Tetragonal Cu2InBSe4 from first principles

Cu2InBSe4 was built from CuBSe2 (I-42d) by replacing 50% of the B by Tl in an ordered pattern, then replacing Tl by In.

The geometry is from r2SCAN (our DFT code, 500 eV cutoff) under symmetry constraints. Single-point runs followed with G0W0@r2SCAN (VASP). Values from PBEsol (our DFT code) follow a separate relaxation.

Computing times, on virtual CPUs of a shared AMD EPYC server
Method | k-points | One run
r2SCAN (our DFT code) | 7×7×7 | 2.3 min on 1 CPU
r2SCAN (VASP) | 7×7×7 | not given
PBEsol (our DFT code) | 7×7×7 | 79 s on 1 CPU
r2SCAN+SOC (our DFT code) | 7×7×7 | 2.4 min on 2 CPUs
HSE06 (our DFT code) | 3×3×3 | 75 s on 1 CPU
Hartree-Fock (our DFT code) | 3×3×3 | 2.4 min on 1 CPU
G0W0@r2SCAN (VASP) | 4×4×4 | not given
evGW0@r2SCAN (VASP) | 3×3×3 | not given
One run is the wall time to compute the 8-atom cell from scratch, at fixed geometry with those k-points, plus any analysis of its bands, orbitals and charges, which differs between methods. Semilocal runs correct the energies, forces and stresses of HSE06 (our DFT code) and Hartree-Fock (our DFT code) for a coarse k-mesh, and a single run's time leaves them out.

The G0W0@r2SCAN gap is rough, as its basis and k-mesh aren't fully converged.

Tetragonal, I-4 (No. 82), with a = 5.513 Å, c = 10.837 Å
In 2d (1/2, 0, 1/4)
B 2b (0, 0, 1/2)
Cu 2c (0, 1/2, 1/4), 2a (0, 0, 0)
Se 8g (0.206, 0.239, 0.3922)

Band gap (eV): r2SCAN gives 0.96, G0W0@r2SCAN gives 1.29, PBEsol gives 0.57
Formation energy (eV/atom): r2SCAN gives −0.345, PBEsol gives −0.241
Volume per atom (Å³): r2SCAN gives 20.59, PBEsol gives 20.13
Bulk modulus (GPa): PBEsol gives 78
Harmonic-mean electron mass (m_e): r2SCAN gives 0.114, PBEsol gives 0.077
Harmonic-mean hole mass (m_e): r2SCAN gives 0.31, PBEsol gives 0.19

In r2SCAN the gap is direct; the valence edge is mainly Se p and Cu d. The self-consistent evGW0@r2SCAN in the program VASP gives a band gap of 1.41 eV. Hartree-Fock typically makes a semiconductor's gap 5.9 eV too wide. Hartree-Fock in our DFT code disagrees on the band gap, giving 8.24 eV. The hybrid HSE06 in our DFT code disagrees on the band gap, giving 1.77 eV.

At 0 K, r2SCAN finds no imaginary vibration at the zone centre.